Relaxed structures: AuCu5

Films of AuCu5 with (10-10) faces were cut to different thicknesses. Each has the bulk's composition, and bare surfaces. Indices refer to the conventional cell of the ordered crystal (P-62m). On the hexagonal axes of the simpler crystal in which Cu and Au aren't told apart, (10-10) is of the type {11-20}. The in-plane lattice was held at the bulk's, and all atoms relaxed.

The (10-10) surface of AuCu5 (P-62m), 3.9 Å film, relaxed in r2SCAN:
6
Lattice="4.5229 0 0 0 4.2535 0 0 0 15.7059" pbc="T T F"
Cu 4.462 0 6.624
Cu 3.112 2.127 6.637
Au 2.197 0 7.853
Cu 0.746 2.127 7.853
Cu 4.462 0 9.082
Cu 3.112 2.127 9.069

The (10-10) surface of AuCu5 (P-62m), 3.9 Å film, relaxed in PBEsol:
6
Lattice="4.4985 0 0 0 4.2342 0 0 0 15.7059" pbc="T T F"
Cu 4.442 0 6.627
Cu 3.088 2.117 6.639
Au 2.19 0 7.853
Cu 0.743 2.117 7.853
Cu 4.442 0 9.079
Cu 3.088 2.117 9.067

The (10-10) surface of AuCu5 (P-62m), 7.8 Å film, relaxed in r2SCAN:
12
Lattice="4.5229 0 0 0 4.2535 0 0 0 19.6015" pbc="T T F"
Cu 4.475 0 6.657
Cu 3.136 2.127 6.695
Au 2.214 0 7.746
Cu 0.736 2.127 7.866
Cu 4.504 0 9.183
Cu 3.027 2.127 9.215
Cu 2.243 0 10.419
Cu 0.766 2.127 10.387
Cu 2.997 2.127 11.735
Au 4.475 0 11.855
Cu 2.213 0 12.945
Cu 0.874 2.127 12.907

The (10-10) surface of AuCu5 (P-62m), 7.8 Å film, relaxed in PBEsol:
12
Lattice="4.4985 0 0 0 4.2342 0 0 0 19.6015" pbc="T T F"
Cu 4.452 0 6.668
Cu 3.11 2.117 6.705
Au 2.205 0 7.765
Cu 0.735 2.117 7.869
Cu 4.48 0 9.183
Cu 3.012 2.117 9.216
Cu 2.231 0 10.418
Cu 0.762 2.117 10.385
Cu 2.984 2.117 11.732
Au 4.454 0 11.836
Cu 2.203 0 12.933
Cu 0.861 2.117 12.896

The (10-10) surface of AuCu5 (P-62m), 11.7 Å film, relaxed in r2SCAN:
18
Lattice="4.5229 0 0 0 4.2535 0 0 0 23.4971" pbc="T T F"
Cu 4.487 0 6.637
Cu 3.165 2.127 6.705
Au 2.222 0 7.73
Cu 0.759 2.127 7.881
Cu 4.502 0 9.142
Cu 3.04 2.127 9.234
Cu 2.221 0 10.419
Cu 0.778 2.127 10.409
Au 4.477 0 11.749
Cu 2.926 2.127 11.749
Cu 2.221 0 13.078
Cu 0.778 2.127 13.088
Cu 3.04 2.127 14.263
Cu 4.502 0 14.355
Cu 0.759 2.127 15.616
Au 2.222 0 15.767
Cu 3.165 2.127 16.792
Cu 4.487 0 16.86

The (10-10) surface of AuCu5 (P-62m), 11.7 Å film, relaxed in PBEsol:
18
Lattice="4.4985 0 0 0 4.2342 0 0 0 23.4971" pbc="T T F"
Cu 4.463 0 6.659
Cu 3.135 2.117 6.721
Au 2.212 0 7.761
Cu 0.754 2.117 7.891
Cu 4.479 0 9.156
Cu 3.023 2.117 9.24
Cu 2.215 0 10.428
Cu 0.773 2.117 10.417
Au 4.46 0 11.749
Cu 2.918 2.117 11.749
Cu 2.215 0 13.069
Cu 0.773 2.117 13.08
Cu 4.479 0 14.341
Cu 3.023 2.117 14.257
Cu 0.754 2.117 15.606
Au 2.212 0 15.736
Cu 4.463 0 16.838
Cu 3.135 2.117 16.776

The (10-10) surface of AuCu5 (P-62m), 15.6 Å film, relaxed in r2SCAN:
24
Lattice="4.5229 0 0 0 4.2535 0 0 0 27.3927" pbc="T T F"
Cu 4.497 0 6.621
Cu 3.175 2.127 6.682
Au 2.237 0 7.713
Cu 0.763 2.127 7.859
Cu 4.518 0 9.125
Cu 3.042 2.127 9.214
Cu 2.24 0 10.4
Cu 0.777 2.127 10.395
Au 4.493 0 11.73
Cu 2.924 2.127 11.747
Cu 2.229 0 13.041
Cu 0.766 2.127 13.103
Cu 3.027 2.127 14.289
Cu 4.49 0 14.351
Cu 0.662 2.127 15.645
Au 2.231 0 15.662
Cu 4.502 0 16.993
Cu 3.038 2.127 16.998
Cu 0.78 2.127 18.179
Cu 2.257 0 18.268
Cu 3.024 2.127 19.534
Au 4.498 0 19.68
Cu 0.914 2.127 20.71
Cu 2.236 0 20.772

The (10-10) surface of AuCu5 (P-62m), 15.6 Å film, relaxed in PBEsol:
24
Lattice="4.4985 0 0 0 4.2342 0 0 0 27.3927" pbc="T T F"
Cu 4.474 0 6.653
Cu 3.145 2.117 6.712
Au 2.226 0 7.752
Cu 0.758 2.117 7.881
Cu 4.494 0 9.149
Cu 3.023 2.117 9.232
Cu 2.231 0 10.419
Cu 0.77 2.117 10.413
Au 4.472 0 11.741
Cu 2.915 2.117 11.757
Cu 2.221 0 13.045
Cu 0.76 2.117 13.102
Cu 4.47 0 14.348
Cu 3.009 2.117 14.291
Cu 0.666 2.117 15.636
Au 2.223 0 15.652
Cu 4.48 0 16.974
Cu 3.019 2.117 16.98
Cu 2.245 0 18.244
Cu 0.774 2.117 18.161
Cu 3.007 2.117 19.511
Au 4.475 0 19.64
Cu 2.225 0 20.739
Cu 0.896 2.117 20.681
